Crystal record: Ba4Ir2O9 (P-3m1)

The starting structure is a calculated one, made by putting other elements into a structure from the Materials Project or the Crystallography Open Database and relaxing it with the learned potential PET-OMat.

r2SCAN: meta-GGA DFT (VASP), gave the structure
PBEsol: plane-wave DFT (VASP), relaxed for itself
MACE-MPA-0: machine-learned potential, relaxed for itself

Computing times, on virtual CPUs of a shared AMD EPYC server
Method | k-points | One run
r2SCAN (VASP) | 7×7×4 | not given
r2SCAN (GPAW) | 7×7×4 | 11 min on 8 CPUs
PBEsol (VASP) | 7×7×4 | not given
v2-sregTM (VASP) | 7×7×4 | not given
HSE06 (VASP) | 4×4×2 | not given
MACE-MPA-0 | n/a | under 1 s on 1 CPU
One run is the wall time to compute the 15-atom cell from scratch, at fixed geometry with those k-points, plus any analysis of its bands, orbitals and charges, which differs between methods.

r2SCAN tends to overstate a metal's moments. The density of states is a broadened average over interpolated bands, and can be 20% or more from the value at the Fermi level itself. The spins were started parallel, and another order may lie lower.

The crystal is trigonal (P-3m1). Its primitive cell in POSCAR format:
Ba4Ir2O9
1.0
5.8627 0 0
-2.9313 5.0772 0
0 0 8.0639
O Ba Ir
9 4 2
Direct
0.5 0 0
0 0.5 0
0.5 0.5 0
0.1783 0.8217 0.7193
0.8217 0.1783 0.2807
0.1783 0.3565 0.7193
0.8217 0.6435 0.2807
0.6435 0.8217 0.7193
0.3565 0.1783 0.2807
0 0 0
0 0 0.5
0.3333 0.6667 0.2739
0.6667 0.3333 0.7261
0.3333 0.6667 0.8538
0.6667 0.3333 0.1462

At 0 K, MACE-MPA-0 finds it unstable, with imaginary vibration at the zone centre (down to 80i cm⁻¹).

Property | r2SCAN | PBEsol | MACE-MPA-0
Formation energy (eV/atom) | −2.097 | −1.971 | −1.978
Spin moment per atom (μB) | 0.27 | 0.25 | n/a
Volume per atom (Å³) | 16.00 | 15.63 | 16.97
Bulk modulus (GPa) | n/a | n/a | 74
Density of states within 0.4 eV of E_F (states/eV per atom) | 0.28 | 0.49 | n/a

It has no band gap in r2SCAN, and the states at the Fermi level are mainly Ir d and O p.